Zr4TaNbW2C8 (P-1)

Zr4TaNbW2C8 was derived from Zr2NbWC4 (C2/m; itself made from ZrNbC2 by substitution) by replacing 50% of the Nb by Ta in an ordered pattern.

The geometry is from PBEsol (VASP, 520 eV cutoff) under symmetry constraints. Values from the machine-learned potential SevenNet-l3i5 follow a separate relaxation.

Computing times, on virtual CPUs of a shared server
Method | k-points | One run
PBEsol (VASP) | 6×6×6 | 3.4 min on 12 CPUs
rSCAN (VASP) | 6×6×6 | 3.3 min on 16 CPUs
SevenNet-l3i5 | n/a | 1 s on 1 CPU
One run is the wall time to compute the 16-atom cell from scratch, at fixed geometry with those k-points, plus any analysis of its bands, orbitals and charges, which differs between methods.

The density of states is a broadened average over interpolated bands, and can be 20% or more from the value at the Fermi level itself. The formation energy's elemental references include diamond-cubic C.

The crystal is triclinic (P-1). Its primitive cell in POSCAR format:
Zr4TaNbW2C8
1.0
-5.3206 -1.5932 0.0013
0.9516 3.1865 -5.4355
0.9521 -3.1881 -5.4363
C Zr Ta Nb W
8 4 1 1 2
Direct
0.2356 0.4946 0.3746
0.2358 0.9926 0.8767
0.7642 0.5074 0.6233
0.7644 0.0054 0.1254
0.2337 0.4967 0.88
0.2331 0.9961 0.3791
0.7669 0.5039 0.1209
0.7663 0.0033 0.62
0.4984 0.2497 0.0003
0.4969 0.749 0.5008
0.5031 0.751 0.9992
0.5016 0.2503 0.4997
0 0.75 0.25
0 0.25 0.75
0 0.75 0.75
0 0.25 0.25

At 0 K, SevenNet-l3i5 finds no imaginary vibration at the zone centre.

Method | Formation energy (eV/atom) | Volume per atom (Å³) | Bulk modulus (GPa) | Density of states within 0.4 eV of E_F (states/eV per atom)
PBEsol | −0.661 | 11.52 | n/a | 0.32
SevenNet-l3i5 | −0.604 | 11.95 | 280 | n/a

It has no band gap in PBEsol.